Relaxed structures: BeSe

Biaxial strain was applied to BeSe in the (001) plane. Positive strain is tensile. The atoms and the rest of the lattice relaxed, so that the only stress is the imposed one.

BeSe (F-43m), relaxed in r2SCAN-L (VASP):
{"group": "F-43m", "cell": {"a": 5.163}, "sites": [["Be", "4a", 0, 0, 0], ["Se", "4d", 0.25, 0.25, 0.75]]}

BeSe (F-43m), -1.5% biaxial strain in the (001) plane, relaxed in r2SCAN (VASP):
{"group": "I-4m2", "cell": {"a": 3.599, "c": 5.227}, "sites": [["Be", "2a", 0, 0, 0], ["Se", "2d", 0, 0.5, 0.75]]}

BeSe (F-43m), -1.5% biaxial strain in the (001) plane, relaxed in PBEsol (VASP):
{"group": "I-4m2", "cell": {"a": 3.576, "c": 5.197}, "sites": [["Be", "2a", 0, 0, 0], ["Se", "2d", 0, 0.5, 0.75]]}

BeSe (F-43m), -1.5% biaxial strain in the (001) plane, relaxed in LDA (GPAW):
{"group": "I-4m2", "cell": {"a": 3.545, "c": 5.152}, "sites": [["Be", "2a", 0, 0, 0], ["Se", "2d", 0, 0.5, 0.75]]}

BeSe (F-43m), -1.5% biaxial strain in the (001) plane, relaxed in r2SCAN-L (VASP):
{"group": "I-4m2", "cell": {"a": 3.596, "c": 5.223}, "sites": [["Be", "2a", 0, 0, 0], ["Se", "2d", 0, 0.5, 0.75]]}

BeSe (F-43m), +1.5% biaxial strain in the (001) plane, relaxed in r2SCAN (VASP):
{"group": "I-4m2", "cell": {"a": 3.709, "c": 5.105}, "sites": [["Be", "2a", 0, 0, 0], ["Se", "2d", 0, 0.5, 0.75]]}

BeSe (F-43m), +1.5% biaxial strain in the (001) plane, relaxed in PBEsol (VASP):
{"group": "I-4m2", "cell": {"a": 3.685, "c": 5.07}, "sites": [["Be", "2a", 0, 0, 0], ["Se", "2c", 0, 0.5, 0.25]]}

BeSe (F-43m), +1.5% biaxial strain in the (001) plane, relaxed in LDA (GPAW):
{"group": "I-4m2", "cell": {"a": 3.653, "c": 5.025}, "sites": [["Be", "2a", 0, 0, 0], ["Se", "2c", 0, 0.5, 0.25]]}

BeSe (F-43m), +1.5% biaxial strain in the (001) plane, relaxed in r2SCAN-L (VASP):
{"group": "I-4m2", "cell": {"a": 3.706, "c": 5.101}, "sites": [["Be", "2a", 0, 0, 0], ["Se", "2d", 0, 0.5, 0.75]]}

BeSe (F-43m), +3% biaxial strain in the (001) plane, relaxed in r2SCAN (VASP):
{"group": "I-4m2", "cell": {"a": 3.763, "c": 5.041}, "sites": [["Be", "2a", 0, 0, 0], ["Se", "2d", 0, 0.5, 0.75]]}

BeSe (F-43m), +3% biaxial strain in the (001) plane, relaxed in PBEsol (VASP):
{"group": "I-4m2", "cell": {"a": 3.74, "c": 5.004}, "sites": [["Be", "2a", 0, 0, 0], ["Se", "2c", 0, 0.5, 0.25]]}

BeSe (F-43m), +3% biaxial strain in the (001) plane, relaxed in LDA (GPAW):
{"group": "I-4m2", "cell": {"a": 3.707, "c": 4.958}, "sites": [["Be", "2a", 0, 0, 0], ["Se", "2c", 0, 0.5, 0.25]]}

BeSe (F-43m), +3% biaxial strain in the (001) plane, relaxed in r2SCAN-L (VASP):
{"group": "I-4m2", "cell": {"a": 3.76, "c": 5.036}, "sites": [["Be", "2a", 0, 0, 0], ["Se", "2c", 0, 0.5, 0.25]]}

BeSe (F-43m), +3% biaxial strain in the (001) plane, other dimensions held, relaxed in r2SCAN (VASP):
{"group": "I-4m2", "cell": {"a": 3.763, "c": 5.167}, "sites": [["Be", "2a", 0, 0, 0], ["Se", "2d", 0, 0.5, 0.75]]}

BeSe (F-43m), +3% biaxial strain in the (001) plane, other dimensions held, relaxed in PBEsol (VASP):
{"group": "I-4m2", "cell": {"a": 3.74, "c": 5.135}, "sites": [["Be", "2a", 0, 0, 0], ["Se", "2c", 0, 0.5, 0.25]]}

BeSe (F-43m), +3% biaxial strain in the (001) plane, other dimensions held, relaxed in LDA (GPAW):
{"group": "I-4m2", "cell": {"a": 3.707, "c": 5.089}, "sites": [["Be", "2a", 0, 0, 0], ["Se", "2c", 0, 0.5, 0.25]]}

BeSe (F-43m), +3% biaxial strain in the (001) plane, other dimensions held, relaxed in r2SCAN-L (VASP):
{"group": "I-4m2", "cell": {"a": 3.76, "c": 5.163}, "sites": [["Be", "2a", 0, 0, 0], ["Se", "2c", 0, 0.5, 0.25]]}
